Relaxed structures: InFeO3

Biaxial strain was applied to InFeO3 in the (11-20) plane. Positive strain is tensile. Indices refer to the conventional cell of the ordered crystal (R3c). The atoms and the rest of the lattice relaxed, so that the only stress is the imposed one.

InFeO3 (R3c), spin-polarized, not the ground state, relaxed in r2SCAN (VASP):
{"group": "R3c", "cell": {"a": 5.302, "c": 14.136}, "sites": [["Fe", "6a", 0, 0, 0.3575], ["In", "6a", 0, 0, 0.1402], ["O", "18b", 0.047, 0.3504, 0.9174]]}

InFeO3 (R3c), spin-polarized, not the ground state, relaxed in PBEsol (VASP) (doubtful):
{"group": "R3c", "cell": {"a": 5.231, "c": 13.507}, "sites": [["Fe", "6a", 0, 0, 0.3483], ["In", "6a", 0, 0, 0.132], ["O", "18b", 0.0621, 0.3444, 0.9232]]}

InFeO3 (R3c), -1% biaxial strain in the (11-20) plane, spin-polarized, not the ground state, relaxed in r2SCAN (VASP):
{"group": "Cc", "cell": {"a": 9.094, "b": 5.35, "c": 5.562, "beta": 123.03}, "sites": [["Fe", "4a", 0.1065, 0.2509, 0.0723], ["In", "4a", 0.3898, 0.2488, 0.9177], ["O", "4a", 0.0163, 0.0498, 0.2529], ["O", "4a", 0.144, 0.4234, 0.7529], ["O", "4a", 0.3433, 0.122, 0.2543]]}

InFeO3 (R3c), -1% biaxial strain in the (11-20) plane, spin-polarized, not the ground state, relaxed in PBEsol (VASP) (doubtful):
{"group": "Cc", "cell": {"a": 8.97, "b": 5.276, "c": 5.367, "beta": 123.85}, "sites": [["Fe", "4a", 0.0978, 0.2497, 0.0454], ["In", "4a", 0.3814, 0.2481, 0.892], ["O", "4a", 0.0332, 0.0459, 0.2706], ["O", "4a", 0.1421, 0.4364, 0.7698], ["O", "4a", 0.3455, 0.1405, 0.2722]]}

InFeO3 (R3c), +1% biaxial strain in the (11-20) plane, spin-polarized, not the ground state, relaxed in r2SCAN (VASP):
{"group": "Cc", "cell": {"a": 9.278, "b": 5.258, "c": 5.674, "beta": 123.03}, "sites": [["Fe", "4a", 0.1087, 0.2489, 0.0735], ["In", "4a", 0.3904, 0.2511, 0.9229], ["O", "4a", 0.0152, 0.0528, 0.2518], ["O", "4a", 0.144, 0.4227, 0.7517], ["O", "4a", 0.3418, 0.1213, 0.2501]]}

InFeO3 (R3c), +1% biaxial strain in the (11-20) plane, spin-polarized, not the ground state, relaxed in PBEsol (VASP) (doubtful):
{"group": "Cc", "cell": {"a": 9.151, "b": 5.186, "c": 5.476, "beta": 123.85}, "sites": [["Fe", "4a", 0.0988, 0.2502, 0.0445], ["In", "4a", 0.3825, 0.2518, 0.8998], ["O", "4a", 0.031, 0.0475, 0.269], ["O", "4a", 0.1423, 0.4372, 0.7695], ["O", "4a", 0.3453, 0.1393, 0.2673]]}

InFeO3 (R3c), +2% biaxial strain in the (11-20) plane, spin-polarized, not the ground state, relaxed in r2SCAN (VASP):
{"group": "Cc", "cell": {"a": 9.37, "b": 5.213, "c": 5.73, "beta": 123.03}, "sites": [["Fe", "4a", 0.11, 0.2477, 0.0745], ["In", "4a", 0.3907, 0.2522, 0.9255], ["O", "4a", 0.0145, 0.054, 0.2512], ["O", "4a", 0.144, 0.4224, 0.7508], ["O", "4a", 0.3408, 0.1207, 0.248]]}

InFeO3 (R3c), +2% biaxial strain in the (11-20) plane, spin-polarized, not the ground state, relaxed in PBEsol (VASP) (doubtful):
{"group": "Cc", "cell": {"a": 9.242, "b": 5.142, "c": 5.53, "beta": 123.85}, "sites": [["Fe", "4a", 0.0994, 0.2504, 0.0441], ["In", "4a", 0.383, 0.2535, 0.9034], ["O", "4a", 0.0301, 0.0483, 0.2686], ["O", "4a", 0.1424, 0.4374, 0.7691], ["O", "4a", 0.3452, 0.1385, 0.2648]]}

InFeO3 (R3c), +2% biaxial strain in the (11-20) plane, other dimensions held, spin-polarized, not the ground state, relaxed in r2SCAN (VASP):
{"group": "Cc", "cell": {"a": 9.37, "b": 5.304, "c": 5.73, "beta": 123.03}, "sites": [["Fe", "4a", 0.1101, 0.2487, 0.0774], ["In", "4a", 0.3914, 0.2511, 0.9259], ["O", "4a", 0.0138, 0.0537, 0.2496], ["O", "4a", 0.1442, 0.4227, 0.7493], ["O", "4a", 0.3405, 0.1194, 0.2477]]}

InFeO3 (R3c), +2% biaxial strain in the (11-20) plane, other dimensions held, spin-polarized, not the ground state, relaxed in PBEsol (VASP) (doubtful):
{"group": "Cc", "cell": {"a": 9.242, "b": 5.231, "c": 5.53, "beta": 123.85}, "sites": [["Fe", "4a", 0.0994, 0.2501, 0.0463], ["In", "4a", 0.3841, 0.2518, 0.9048], ["O", "4a", 0.0283, 0.0473, 0.2678], ["O", "4a", 0.143, 0.4352, 0.7664], ["O", "4a", 0.3452, 0.1354, 0.2647]]}
